Relaxed structures: Sc2InN3

In Sc2InN3, one N atom in 12 (next to 3 In and 3 Sc) was replaced by C, O or Si. All runs used one cell of 24 atoms, in which the atoms and the lattice relaxed.

C substituting for N (next to 3 In and 3 Sc) in Sc2InN3 (P-3m1), 1 in 12, relaxed in PBE (VASP):
{"group": "P3m1", "cell": {"a": 6.528, "c": 7.902}, "sites": [["C", "1a", 0, 0, 0.8298], ["In", "1b", "1/3", "2/3", 0.0001], ["In", "3d", 0.3311, 0.1655, 0.998], ["N", "1b", "1/3", "2/3", 0.5006], ["N", "1c", "2/3", "1/3", 0.1724], ["N", "3d", 0.0004, 0.5002, 0.8224], ["N", "3d", 0.1682, 0.3364, 0.1817], ["N", "3d", 0.3344, 0.1672, 0.4994], ["Sc", "1a", 0, 0, 0.3353], ["Sc", "1c", "2/3", "1/3", 0.6651], ["Sc", "3d", 0.1676, 0.3352, 0.6641], ["Sc", "3d", 0.5, 0, 0.3333]]}

O substituting for N (next to 3 In and 3 Sc) in Sc2InN3 (P-3m1), 1 in 12, relaxed in PBE (VASP):
{"group": "P3m1", "cell": {"a": 6.493, "c": 7.909}, "sites": [["In", "1b", "1/3", "2/3", 0.9991], ["In", "3d", 0.3403, 0.1701, 0.0056], ["N", "1b", "1/3", "2/3", 0.5012], ["N", "1c", "2/3", "1/3", 0.18], ["N", "3d", 0.1655, 0.3311, 0.1707], ["N", "3d", 0.3319, 0.166, 0.5006], ["N", "3d", 0.5004, 0.0009, 0.8263], ["O", "1a", 0, 0, 0.817], ["Sc", "1a", 0, 0, 0.337], ["Sc", "1c", "2/3", "1/3", 0.664], ["Sc", "3d", 0.1686, 0.3373, 0.6601], ["Sc", "3d", 0.5005, 0.0009, 0.3371]]}

Si substituting for N (next to 3 In and 3 Sc) in Sc2InN3 (P-3m1), 1 in 12, relaxed in PBE (VASP):
{"group": "P3m1", "cell": {"a": 6.611, "c": 8.139}, "sites": [["In", "1b", "1/3", "2/3", 0.989], ["In", "3d", 0.348, 0.174, 0.0143], ["N", "1b", "1/3", "2/3", 0.4995], ["N", "1c", "2/3", "1/3", 0.1765], ["N", "3d", 0.0006, 0.5003, 0.8194], ["N", "3d", 0.1716, 0.3433, 0.1907], ["N", "3d", 0.3336, 0.1668, 0.497], ["Sc", "1a", 0, 0, 0.3358], ["Sc", "1c", "2/3", "1/3", 0.6692], ["Sc", "3d", 0.0017, 0.5009, 0.3315], ["Sc", "3d", 0.1748, 0.3496, 0.6441], ["Si", "1a", 0, 0, 0.8392]]}
